Computed properties of LiCaAs (P-6m2)

This crystal was derived from LiBaAs (P-6m2) by replacing Ba by Ca.

Method
The geometry is from PBEsol (VASP, 520 eV cutoff) under symmetry constraints. Single-point runs followed with G0W0@PBEsol (VASP). Values from the machine-learned potential PET-OMat-S and SCAN (GPAW) follow a separate relaxation.

Computing times, on virtual CPUs of a shared Intel Xeon server
Method | k-points | One run
PBEsol (VASP) | 8×8×7 | not given
SCAN (GPAW) | 8×8×7 | 52 s on 2 CPUs
PBE0@PBE (GPAW) | 5×5×4 | 41 s on 1 CPU
G0W0@PBEsol (VASP) | 4×4×3 | not given
PET-OMat-S | n/a | under 1 s on 1 CPU
One run is the wall time to compute the 3-atom cell from scratch, at fixed geometry with those k-points, plus any analysis of its bands, orbitals and charges, which differs between methods.

The G0W0@PBEsol k-mesh misses a band edge, which was reached by a step of 0.51 eV along the PBEsol bands.

Properties
Property | Method and value
Band gap (eV) | PBEsol gives 0.22, G0W0@PBEsol gives 0.77, SCAN gives 0.62
Formation energy (eV/atom) | PBEsol gives −0.917, PET-OMat-S gives −0.909
Volume per atom (Å³) | PBEsol gives 20.97, PET-OMat-S gives 21.73, SCAN gives 21.44
Bulk modulus (GPa) | PBEsol gives 45, PET-OMat-S gives 42
Shear modulus (GPa) | PBEsol gives 29, PET-OMat-S gives 26
Debye temperature from elasticity (K) | PBEsol gives 360, PET-OMat-S gives 345
Highest TO phonon at Γ (cm⁻¹) | PBEsol gives 458, PET-OMat-S gives 438

The hybrid PBE0@PBE in the program GPAW disagrees on the band gap, giving 1.51 eV.

Stability
At 0 K, PBEsol finds it unstable, with imaginary vibration at the zone centre (down to 26i cm⁻¹), though PBEsol in the program GPAW finds no imaginary vibration at the zone centre.

Structure
Hexagonal, P-6m2 (No. 187), with a = 4.239 Å, c = 4.043 Å
Li 1d (1/3, 2/3, 1/2)
As 1f (2/3, 1/3, 1/2)
Ca 1a (0, 0, 0)